Relaxed structures: Cs3RbCu2As2

In Cs3RbCu2As2, a fraction x of the As atoms was replaced by P. Every composition used one cell of 8 atoms with 2 of these sites, and the atoms and the lattice relaxed.

Cs3RbCu2As2 (Pm), relaxed in PBEsol (our DFT code):
{"group": "Pm", "cell": {"a": 6.376, "b": 6.241, "c": 6.965, "beta": 110.52}, "sites": [["As", "1a", 0.2769, 0, 0.5865], ["As", "1b", 0.6889, 0.5, 0.0582], ["Cs", "1a", 0.0264, 0, 0.9949], ["Cs", "1a", 0.6791, 0, 0.3197], ["Cs", "1b", 0.9592, 0.5, 0.6586], ["Cu", "2c", 0.4927, 0.2446, 0.8224], ["Rb", "1b", 0.2992, 0.5, 0.3361]]}

Cs3RbCu2As2 (Pm), relaxed in vdW-DF3-opt1 (Quantum ESPRESSO):
{"group": "Pm", "cell": {"a": 6.345, "b": 6.237, "c": 6.925, "beta": 110.45}, "sites": [["As", "1a", 0.2742, 0, 0.5835], ["As", "1b", 0.6933, 0.5, 0.0629], ["Cs", "1a", 0.0287, 0, 0.996], ["Cs", "1a", 0.6778, 0, 0.3216], ["Cs", "1b", 0.9564, 0.5, 0.6574], ["Cu", "2c", 0.4929, 0.2461, 0.8218], ["Rb", "1b", 0.2988, 0.5, 0.3337]]}

Cs3RbCu2As2 (Pm), relaxed in vdW-DF2 (SIESTA):
{"group": "Pm", "cell": {"a": 6.475, "b": 6.715, "c": 7.319, "beta": 110.23}, "sites": [["As", "1a", 0.2938, 0, 0.5835], ["As", "1b", 0.6776, 0.5, 0.0673], ["Cs", "1a", 0.0394, 0, 0.9866], ["Cs", "1a", 0.6903, 0, 0.3162], ["Cs", "1b", 0.9444, 0.5, 0.6657], ["Cu", "2c", 0.4925, 0.25, 0.822], ["Rb", "1b", 0.2845, 0.5, 0.3355]]}

Cs3RbCu2AsP (Pm), relaxed in PBEsol (our DFT code):
{"group": "Pm", "cell": {"a": 6.327, "b": 6.18, "c": 6.89, "beta": 110.7}, "sites": [["As", "1b", 0.6778, 0.5, 0.0489], ["Cs", "1a", 0.0339, 0, 0.0008], ["Cs", "1a", 0.6835, 0, 0.3271], ["Cs", "1b", 0.965, 0.5, 0.6625], ["Cu", "2c", 0.4891, 0.2295, 0.8167], ["P", "1a", 0.2763, 0, 0.5856], ["Rb", "1b", 0.3005, 0.5, 0.3405]]}

Cs3RbCu2AsP (Pm), relaxed in vdW-DF3-opt1 (Quantum ESPRESSO):
{"group": "Pm", "cell": {"a": 6.295, "b": 6.176, "c": 6.852, "beta": 110.67}, "sites": [["As", "1b", 0.6825, 0.5, 0.054], ["Cs", "1a", 0.0358, 0, 0.0014], ["Cs", "1a", 0.6823, 0, 0.3292], ["Cs", "1b", 0.9618, 0.5, 0.6608], ["Cu", "2c", 0.4895, 0.2311, 0.8162], ["P", "1a", 0.2745, 0, 0.5833], ["Rb", "1b", 0.2993, 0.5, 0.3378]]}

Cs3RbCu2AsP (Pm), relaxed in vdW-DF2 (SIESTA):
{"group": "Pm", "cell": {"a": 6.413, "b": 6.655, "c": 7.243, "beta": 110.72}, "sites": [["As", "1b", 0.6643, 0.5, 0.0588], ["Cs", "1a", 0.0486, 0, 0.9932], ["Cs", "1a", 0.6974, 0, 0.3243], ["Cs", "1b", 0.9473, 0.5, 0.6705], ["Cu", "2c", 0.488, 0.2362, 0.8139], ["P", "1a", 0.2985, 0, 0.5835], ["Rb", "1b", 0.2831, 0.5, 0.3408]]}

Cs3RbCu2P2 (Pm), relaxed in vdW-DF2 (SIESTA):
{"group": "Pm", "cell": {"a": 6.347, "b": 6.604, "c": 7.175, "beta": 111.4}, "sites": [["Cs", "1a", 0.0466, 0, 0.988], ["Cs", "1a", 0.7003, 0, 0.3199], ["Cs", "1b", 0.9371, 0.5, 0.6637], ["Cu", "2c", 0.4916, 0.2506, 0.8219], ["P", "1a", 0.3131, 0, 0.5919], ["P", "1b", 0.6587, 0.5, 0.0586], ["Rb", "1b", 0.276, 0.5, 0.3329]]}
